Relaxed structures: SiO2

One point defect at a time was put into strained SiO2: O interstitial; H interstitial. The perfect cell has 24 atoms. Its lattice was held, and the atoms relaxed.

SiO2 (Pnnm), under +0.8% of biaxial strain in the (100) plane, relaxed in PBEsol (VASP):
{"group": "Pnnm", "cell": {"a": 4.165, "b": 4.228, "c": 2.705}, "sites": [["O", "4g", 0.1968, 0.8087, 0.5], ["Si", "2a", 0, 0, 0]]}

A neutral O interstitial in SiO2 (Pnnm), under +0.8% of biaxial strain in the (100) plane, 24-atom cell, relaxed in PBEsol (VASP):
25
Lattice="-4.2276 0 4.1646 4.2276 0 4.1646 0 5.4097 -4.1646" pbc="T T T"
O -1.173 5.337 -2.822
O 1.287 5.359 -1.351
O -0.81 3.994 -0.834
Si 0.018 5.317 -0.051
Si 0.009 0.025 0.003
Si 0.026 2.679 -0.018
O 0.796 1.349 0.817
O 0.761 4.023 0.833
O -3.402 4.102 0.756
O 2.733 2.782 1.201
O -1.295 2.681 1.263
Si -2.132 4.044 2.013
Si -1.965 1.31 2.141
Si 2.104 1.352 2.059
Si 2.069 4.054 2.097
O -2.889 0.017 2.914
O 1.266 2.692 2.939
O -2.804 2.703 2.981
O 3.399 1.348 3.349
O -0.814 4.132 3.288
O -0.732 1.333 3.354
Si -0.1 2.827 4.097
O 1.248 0.961 4.847
O -1.295 0 5.376
O 0.275 1.847 5.378

A neutral H interstitial in SiO2 (Pnnm), under +0.8% of biaxial strain in the (100) plane, 24-atom cell, relaxed in PBEsol (VASP):
25
Lattice="-4.2276 0 4.1646 4.2276 0 4.1646 0 5.4097 -4.1646" pbc="T T T"
O -0.79 4.1 -0.856
Si 0.001 2.733 0.025
O 0.808 1.364 0.875
O -3.42 4.095 0.875
O 0.776 4.082 0.874
O -1.32 2.743 1.247
O 2.907 2.716 1.247
Si -2.137 1.442 2.128
Si 2.138 1.377 2.102
Si 2.09 4.017 2.128
Si -2.09 4.083 2.102
O -2.861 0.025 2.918
O 1.386 0.025 3.024
O 1.33 2.696 2.963
O -2.898 2.764 2.963
O -0.79 1.36 3.309
O 3.481 1.381 3.321
O -0.746 4.078 3.321
Si -4.092 0.025 4.12
Si -0.06 0.025 4.195
Si 0.001 2.727 4.189
H 2.226 0.025 4.435
O 0.776 1.378 5.039
O 2.848 0.025 5.26
O -1.329 0.025 5.429
